Relaxed structures: AuCuSn2

A uniaxial stress strained AuCuSn2 along [010]. Positive strain is tensile. Indices refer to the conventional cell of the ordered crystal (Pmma). On the hexagonal axes of the simpler crystal in which Cu and Au aren't told apart, [010] is of the type <11-20>. The atoms and the rest of the lattice relaxed, so that the only stress is the imposed one.

AuCuSn2 (Pmma), -3% uniaxial strain along [010], relaxed in PBE (GPAW):
{"group": "Pmma", "cell": {"a": 5.459, "b": 4.096, "c": 7.696}, "sites": [["Au", "2d", 0, 0.5, 0.5], ["Cu", "2a", 0, 0, 0], ["Sn", "2e", 0.25, 0, 0.303], ["Sn", "2f", 0.25, 0.5, 0.8414]]}

AuCuSn2 (Pmma), -1.5% uniaxial strain along [010], relaxed in PBE (GPAW):
{"group": "Pmma", "cell": {"a": 5.451, "b": 4.16, "c": 7.62}, "sites": [["Au", "2d", 0, 0.5, 0.5], ["Cu", "2a", 0, 0, 0], ["Sn", "2e", 0.25, 0, 0.3059], ["Sn", "2f", 0.25, 0.5, 0.8446]]}

AuCuSn2 (Pmma), +1.5% uniaxial strain along [010], relaxed in PBE (GPAW):
{"group": "Pmma", "cell": {"a": 5.443, "b": 4.286, "c": 7.464}, "sites": [["Au", "2d", 0, 0.5, 0.5], ["Cu", "2a", 0, 0, 0], ["Sn", "2e", 0.25, 0, 0.3127], ["Sn", "2f", 0.25, 0.5, 0.8508]]}

AuCuSn2 (Pmma), +3% uniaxial strain along [010], relaxed in PBE (GPAW):
{"group": "Pmma", "cell": {"a": 5.438, "b": 4.35, "c": 7.377}, "sites": [["Au", "2d", 0, 0.5, 0.5], ["Cu", "2a", 0, 0, 0], ["Sn", "2e", 0.25, 0, 0.317], ["Sn", "2f", 0.25, 0.5, 0.8546]]}

AuCuSn2 (Pmma), +3% uniaxial strain along [010], other dimensions held, relaxed in PBE (GPAW):
{"group": "Pmma", "cell": {"a": 5.446, "b": 4.35, "c": 7.546}, "sites": [["Au", "2d", 0, 0.5, 0.5], ["Cu", "2a", 0, 0, 0], ["Sn", "2e", 0.25, 0, 0.3135], ["Sn", "2f", 0.25, 0.5, 0.8511]]}
